Relaxed structures: CdZn4SSe4

In CdZn4SSe4, every Cd atom was replaced by Be, Sn or Pb. Each began in the structure of CdZn4SSe4, and the atoms and the lattice relaxed within its symmetry.

CdZn4SSe4 (R3m), relaxed in vdW-DF3-opt1 (Quantum ESPRESSO):
{"group": "R3m", "cell": {"a": 4.003, "c": 49.551}, "sites": [["Cd", "3a", 0, 0, 0.0014], ["S", "3a", 0, 0, 0.8501], ["Se", "3a", 0, 0, 0.0543], ["Se", "3a", 0, 0, 0.2462], ["Se", "3a", 0, 0, 0.4533], ["Se", "3a", 0, 0, 0.6449], ["Zn", "3a", 0, 0, 0.1969], ["Zn", "3a", 0, 0, 0.404], ["Zn", "3a", 0, 0, 0.5958], ["Zn", "3a", 0, 0, 0.8031]]}

CdZn4SSe4 (R3m), relaxed in r2SCAN+rVV10 (our DFT code):
{"group": "R3m", "cell": {"a": 4.001, "c": 49.545}, "sites": [["Cd", "3a", 0, 0, 0.9986], ["S", "3a", 0, 0, 0.15], ["Se", "3a", 0, 0, 0.3551], ["Se", "3a", 0, 0, 0.5467], ["Se", "3a", 0, 0, 0.7538], ["Se", "3a", 0, 0, 0.9457], ["Zn", "3a", 0, 0, 0.1969], ["Zn", "3a", 0, 0, 0.4042], ["Zn", "3a", 0, 0, 0.5959], ["Zn", "3a", 0, 0, 0.8031]]}

CdZn4SSe4 (R3m), relaxed in HSE06 (our DFT code):
{"group": "R3m", "cell": {"a": 4.045, "c": 49.937}, "sites": [["Cd", "3a", 0, 0, 0.0011], ["S", "3a", 0, 0, 0.85], ["Se", "3a", 0, 0, 0.054], ["Se", "3a", 0, 0, 0.2465], ["Se", "3a", 0, 0, 0.4531], ["Se", "3a", 0, 0, 0.6453], ["Zn", "3a", 0, 0, 0.1971], ["Zn", "3a", 0, 0, 0.4038], ["Zn", "3a", 0, 0, 0.5961], ["Zn", "3a", 0, 0, 0.803]]}

CdZn4SSe4 (R3m), relaxed in HSE12s (our DFT code):
{"group": "R3m", "cell": {"a": 4.045, "c": 49.926}, "sites": [["Cd", "3a", 0, 0, 0.0011], ["S", "3a", 0, 0, 0.85], ["Se", "3a", 0, 0, 0.0539], ["Se", "3a", 0, 0, 0.2465], ["Se", "3a", 0, 0, 0.4531], ["Se", "3a", 0, 0, 0.6454], ["Zn", "3a", 0, 0, 0.1971], ["Zn", "3a", 0, 0, 0.4038], ["Zn", "3a", 0, 0, 0.5961], ["Zn", "3a", 0, 0, 0.803]]}

CdZn4SSe4 (R3m), relaxed in AM05 (SIESTA):
{"group": "R3m", "cell": {"a": 4.047, "c": 49.975}, "sites": [["Cd", "3a", 0, 0, 0.0012], ["S", "3a", 0, 0, 0.8501], ["Se", "3a", 0, 0, 0.054], ["Se", "3a", 0, 0, 0.2463], ["Se", "3a", 0, 0, 0.4533], ["Se", "3a", 0, 0, 0.6453], ["Zn", "3a", 0, 0, 0.1968], ["Zn", "3a", 0, 0, 0.4039], ["Zn", "3a", 0, 0, 0.596], ["Zn", "3a", 0, 0, 0.8032]]}

BeZn4SSe4 (R3m), relaxed in r2SCAN (our DFT code):
{"group": "R3m", "cell": {"a": 3.898, "c": 47.857}, "sites": [["Be", "3a", 0, 0, 0.0002], ["S", "3a", 0, 0, 0.8501], ["Se", "3a", 0, 0, 0.0467], ["Se", "3a", 0, 0, 0.2499], ["Se", "3a", 0, 0, 0.4495], ["Se", "3a", 0, 0, 0.653], ["Zn", "3a", 0, 0, 0.1987], ["Zn", "3a", 0, 0, 0.3986], ["Zn", "3a", 0, 0, 0.6018], ["Zn", "3a", 0, 0, 0.8015]]}

BeZn4SSe4 (R3m), relaxed in PBEsol (our DFT code):
{"group": "R3m", "cell": {"a": 3.875, "c": 47.577}, "sites": [["Be", "3a", 0, 0, 0.9999], ["S", "3a", 0, 0, 0.1499], ["Se", "3a", 0, 0, 0.3469], ["Se", "3a", 0, 0, 0.5505], ["Se", "3a", 0, 0, 0.7501], ["Se", "3a", 0, 0, 0.9534], ["Zn", "3a", 0, 0, 0.1985], ["Zn", "3a", 0, 0, 0.3981], ["Zn", "3a", 0, 0, 0.6015], ["Zn", "3a", 0, 0, 0.8013]]}

BeZn4SSe4 (R3m), relaxed in r2SCAN+rVV10 (our DFT code):
{"group": "R3m", "cell": {"a": 3.882, "c": 47.69}, "sites": [["Be", "3a", 0, 0, 0.9998], ["S", "3a", 0, 0, 0.1499], ["Se", "3a", 0, 0, 0.347], ["Se", "3a", 0, 0, 0.5505], ["Se", "3a", 0, 0, 0.7502], ["Se", "3a", 0, 0, 0.9533], ["Zn", "3a", 0, 0, 0.1985], ["Zn", "3a", 0, 0, 0.3981], ["Zn", "3a", 0, 0, 0.6014], ["Zn", "3a", 0, 0, 0.8013]]}

BeZn4SSe4 (R3m), relaxed in HSE06 (our DFT code):
{"group": "R3m", "cell": {"a": 3.915, "c": 48.108}, "sites": [["Be", "3a", 0, 0, 0.0003], ["S", "3a", 0, 0, 0.85], ["Se", "3a", 0, 0, 0.0464], ["Se", "3a", 0, 0, 0.25], ["Se", "3a", 0, 0, 0.4493], ["Se", "3a", 0, 0, 0.6533], ["Zn", "3a", 0, 0, 0.1988], ["Zn", "3a", 0, 0, 0.3983], ["Zn", "3a", 0, 0, 0.6021], ["Zn", "3a", 0, 0, 0.8014]]}

BeZn4SSe4 (R3m), relaxed in HSE12s (our DFT code):
{"group": "R3m", "cell": {"a": 3.915, "c": 48.114}, "sites": [["Be", "3a", 0, 0, 0.9997], ["S", "3a", 0, 0, 0.15], ["Se", "3a", 0, 0, 0.3467], ["Se", "3a", 0, 0, 0.5507], ["Se", "3a", 0, 0, 0.75], ["Se", "3a", 0, 0, 0.9536], ["Zn", "3a", 0, 0, 0.1986], ["Zn", "3a", 0, 0, 0.3979], ["Zn", "3a", 0, 0, 0.6017], ["Zn", "3a", 0, 0, 0.8012]]}

SnZn4SSe4 (R3m), unstable to distortion according to a learned potential, relaxed in r2SCAN (our DFT code):
{"group": "R3m", "cell": {"a": 3.981, "c": 53.187}, "sites": [["S", "3a", 0, 0, 0.1498], ["Se", "3a", 0, 0, 0.3625], ["Se", "3a", 0, 0, 0.5429], ["Se", "3a", 0, 0, 0.7575], ["Se", "3a", 0, 0, 0.9386], ["Sn", "3a", 0, 0, 0.9992], ["Zn", "3a", 0, 0, 0.1948], ["Zn", "3a", 0, 0, 0.4098], ["Zn", "3a", 0, 0, 0.59], ["Zn", "3a", 0, 0, 0.8049]]}

SnZn4SSe4 (R3m), unstable to distortion according to a learned potential, relaxed in PBEsol (our DFT code):
{"group": "R3m", "cell": {"a": 3.955, "c": 52.736}, "sites": [["S", "3a", 0, 0, 0.15], ["Se", "3a", 0, 0, 0.3623], ["Se", "3a", 0, 0, 0.5432], ["Se", "3a", 0, 0, 0.7575], ["Se", "3a", 0, 0, 0.9391], ["Sn", "3a", 0, 0, 0.9986], ["Zn", "3a", 0, 0, 0.1948], ["Zn", "3a", 0, 0, 0.4095], ["Zn", "3a", 0, 0, 0.5901], ["Zn", "3a", 0, 0, 0.8048]]}

SnZn4SSe4 (R3m), unstable to distortion according to a learned potential, relaxed in r2SCAN+rVV10 (our DFT code):
{"group": "R3m", "cell": {"a": 3.961, "c": 52.942}, "sites": [["S", "3a", 0, 0, 0.1499], ["Se", "3a", 0, 0, 0.3625], ["Se", "3a", 0, 0, 0.543], ["Se", "3a", 0, 0, 0.7576], ["Se", "3a", 0, 0, 0.9388], ["Sn", "3a", 0, 0, 0.9989], ["Zn", "3a", 0, 0, 0.1948], ["Zn", "3a", 0, 0, 0.4097], ["Zn", "3a", 0, 0, 0.59], ["Zn", "3a", 0, 0, 0.8049]]}

SnZn4SSe4 (R3m), unstable to distortion according to a learned potential, relaxed in HSE06 (our DFT code):
{"group": "R3m", "cell": {"a": 4.006, "c": 53.413}, "sites": [["S", "3a", 0, 0, 0.8502], ["Se", "3a", 0, 0, 0.0611], ["Se", "3a", 0, 0, 0.2427], ["Se", "3a", 0, 0, 0.457], ["Se", "3a", 0, 0, 0.638], ["Sn", "3a", 0, 0, 0.0007], ["Zn", "3a", 0, 0, 0.1951], ["Zn", "3a", 0, 0, 0.4098], ["Zn", "3a", 0, 0, 0.5904], ["Zn", "3a", 0, 0, 0.805]]}

SnZn4SSe4 (R3m), unstable to distortion according to a learned potential, relaxed in HSE12s (our DFT code):
{"group": "R3m", "cell": {"a": 4.006, "c": 53.416}, "sites": [["S", "3a", 0, 0, 0.1498], ["Se", "3a", 0, 0, 0.362], ["Se", "3a", 0, 0, 0.543], ["Se", "3a", 0, 0, 0.7573], ["Se", "3a", 0, 0, 0.9389], ["Sn", "3a", 0, 0, 0.9993], ["Zn", "3a", 0, 0, 0.195], ["Zn", "3a", 0, 0, 0.4096], ["Zn", "3a", 0, 0, 0.5902], ["Zn", "3a", 0, 0, 0.8049]]}

PbZn4SSe4 (R3m), unstable to distortion according to a learned potential, relaxed in r2SCAN (our DFT code):
{"group": "R3m", "cell": {"a": 4.004, "c": 53.138}, "sites": [["Pb", "3a", 0, 0, 0.9988], ["S", "3a", 0, 0, 0.1499], ["Se", "3a", 0, 0, 0.3631], ["Se", "3a", 0, 0, 0.5427], ["Se", "3a", 0, 0, 0.7577], ["Se", "3a", 0, 0, 0.9383], ["Zn", "3a", 0, 0, 0.1948], ["Zn", "3a", 0, 0, 0.4101], ["Zn", "3a", 0, 0, 0.5897], ["Zn", "3a", 0, 0, 0.8049]]}

PbZn4SSe4 (R3m), unstable to distortion according to a learned potential, relaxed in PBEsol (our DFT code):
{"group": "R3m", "cell": {"a": 3.978, "c": 52.748}, "sites": [["Pb", "3a", 0, 0, 0.0015], ["S", "3a", 0, 0, 0.8501], ["Se", "3a", 0, 0, 0.0614], ["Se", "3a", 0, 0, 0.2423], ["Se", "3a", 0, 0, 0.4571], ["Se", "3a", 0, 0, 0.637], ["Zn", "3a", 0, 0, 0.1951], ["Zn", "3a", 0, 0, 0.4102], ["Zn", "3a", 0, 0, 0.5901], ["Zn", "3a", 0, 0, 0.8053]]}

PbZn4SSe4 (R3m), unstable to distortion according to a learned potential, relaxed in vdW-DF3-opt1 (Quantum ESPRESSO):
{"group": "R3m", "cell": {"a": 3.983, "c": 52.863}, "sites": [["Pb", "3a", 0, 0, 0.9984], ["S", "3a", 0, 0, 0.15], ["Se", "3a", 0, 0, 0.3629], ["Se", "3a", 0, 0, 0.543], ["Se", "3a", 0, 0, 0.7577], ["Se", "3a", 0, 0, 0.9387], ["Zn", "3a", 0, 0, 0.1948], ["Zn", "3a", 0, 0, 0.4099], ["Zn", "3a", 0, 0, 0.5898], ["Zn", "3a", 0, 0, 0.8049]]}

PbZn4SSe4 (R3m), unstable to distortion according to a learned potential, relaxed in r2SCAN+rVV10 (our DFT code):
{"group": "R3m", "cell": {"a": 3.983, "c": 52.91}, "sites": [["Pb", "3a", 0, 0, 0.0014], ["S", "3a", 0, 0, 0.8501], ["Se", "3a", 0, 0, 0.0615], ["Se", "3a", 0, 0, 0.2422], ["Se", "3a", 0, 0, 0.4572], ["Se", "3a", 0, 0, 0.6369], ["Zn", "3a", 0, 0, 0.1951], ["Zn", "3a", 0, 0, 0.4103], ["Zn", "3a", 0, 0, 0.59], ["Zn", "3a", 0, 0, 0.8053]]}

PbZn4SSe4 (R3m), unstable to distortion according to a learned potential, relaxed in HSE06 (our DFT code):
{"group": "R3m", "cell": {"a": 4.03, "c": 53.351}, "sites": [["Pb", "3a", 0, 0, 0.999], ["S", "3a", 0, 0, 0.1499], ["Se", "3a", 0, 0, 0.3626], ["Se", "3a", 0, 0, 0.5429], ["Se", "3a", 0, 0, 0.7575], ["Se", "3a", 0, 0, 0.9386], ["Zn", "3a", 0, 0, 0.1949], ["Zn", "3a", 0, 0, 0.4099], ["Zn", "3a", 0, 0, 0.5899], ["Zn", "3a", 0, 0, 0.8049]]}

PbZn4SSe4 (R3m), unstable to distortion according to a learned potential, relaxed in HSE12s (our DFT code):
{"group": "R3m", "cell": {"a": 4.03, "c": 53.348}, "sites": [["Pb", "3a", 0, 0, 0.999], ["S", "3a", 0, 0, 0.1499], ["Se", "3a", 0, 0, 0.3625], ["Se", "3a", 0, 0, 0.5429], ["Se", "3a", 0, 0, 0.7575], ["Se", "3a", 0, 0, 0.9386], ["Zn", "3a", 0, 0, 0.1949], ["Zn", "3a", 0, 0, 0.4099], ["Zn", "3a", 0, 0, 0.59], ["Zn", "3a", 0, 0, 0.8048]]}

PbZn4SSe4 (R3m), unstable to distortion according to a learned potential, relaxed in AM05 (SIESTA):
{"group": "R3m", "cell": {"a": 4.036, "c": 53.318}, "sites": [["Pb", "3a", 0, 0, 0.0016], ["S", "3a", 0, 0, 0.8501], ["Se", "3a", 0, 0, 0.0609], ["Se", "3a", 0, 0, 0.2422], ["Se", "3a", 0, 0, 0.4572], ["Se", "3a", 0, 0, 0.6374], ["Zn", "3a", 0, 0, 0.1949], ["Zn", "3a", 0, 0, 0.4102], ["Zn", "3a", 0, 0, 0.5901], ["Zn", "3a", 0, 0, 0.8053]]}

PbZn4SSe4 (R3m), held on the lattice of CdZn4SSe4, relaxed in r2SCAN (our DFT code):
{"group": "R3m", "cell": {"a": 4.02, "c": 49.735}, "sites": [["Pb", "3a", 0, 0, 0.9981], ["S", "3a", 0, 0, 0.1492], ["Se", "3a", 0, 0, 0.3628], ["Se", "3a", 0, 0, 0.5421], ["Se", "3a", 0, 0, 0.7571], ["Se", "3a", 0, 0, 0.9376], ["Zn", "3a", 0, 0, 0.1955], ["Zn", "3a", 0, 0, 0.4112], ["Zn", "3a", 0, 0, 0.5905], ["Zn", "3a", 0, 0, 0.8058]]}

PbZn4SSe4 (R3m), held on the lattice of CdZn4SSe4, relaxed in PBEsol (our DFT code):
{"group": "R3m", "cell": {"a": 3.995, "c": 49.401}, "sites": [["Pb", "3a", 0, 0, 0.0021], ["S", "3a", 0, 0, 0.8509], ["Se", "3a", 0, 0, 0.0623], ["Se", "3a", 0, 0, 0.2429], ["Se", "3a", 0, 0, 0.4578], ["Se", "3a", 0, 0, 0.6372], ["Zn", "3a", 0, 0, 0.1941], ["Zn", "3a", 0, 0, 0.4094], ["Zn", "3a", 0, 0, 0.5888], ["Zn", "3a", 0, 0, 0.8045]]}

PbZn4SSe4 (R3m), held on the lattice of CdZn4SSe4, relaxed in r2SCAN+rVV10 (our DFT code):
{"group": "R3m", "cell": {"a": 4.001, "c": 49.545}, "sites": [["Pb", "3a", 0, 0, 0.002], ["S", "3a", 0, 0, 0.8509], ["Se", "3a", 0, 0, 0.0624], ["Se", "3a", 0, 0, 0.2428], ["Se", "3a", 0, 0, 0.4579], ["Se", "3a", 0, 0, 0.6371], ["Zn", "3a", 0, 0, 0.1941], ["Zn", "3a", 0, 0, 0.4095], ["Zn", "3a", 0, 0, 0.5887], ["Zn", "3a", 0, 0, 0.8045]]}

PbZn4SSe4 (R3m), held on the lattice of CdZn4SSe4, relaxed in HSE06 (our DFT code):
{"group": "R3m", "cell": {"a": 4.045, "c": 49.938}, "sites": [["Pb", "3a", 0, 0, 0.0016], ["S", "3a", 0, 0, 0.8509], ["Se", "3a", 0, 0, 0.0621], ["Se", "3a", 0, 0, 0.2431], ["Se", "3a", 0, 0, 0.4578], ["Se", "3a", 0, 0, 0.6376], ["Zn", "3a", 0, 0, 0.1943], ["Zn", "3a", 0, 0, 0.4093], ["Zn", "3a", 0, 0, 0.589], ["Zn", "3a", 0, 0, 0.8044]]}

PbZn4SSe4 (R3m), held on the lattice of CdZn4SSe4, relaxed in HSE12s (our DFT code):
{"group": "R3m", "cell": {"a": 4.045, "c": 49.927}, "sites": [["Pb", "3a", 0, 0, 0.9984], ["S", "3a", 0, 0, 0.1491], ["Se", "3a", 0, 0, 0.3624], ["Se", "3a", 0, 0, 0.5422], ["Se", "3a", 0, 0, 0.7569], ["Se", "3a", 0, 0, 0.9379], ["Zn", "3a", 0, 0, 0.1956], ["Zn", "3a", 0, 0, 0.411], ["Zn", "3a", 0, 0, 0.5907], ["Zn", "3a", 0, 0, 0.8057]]}
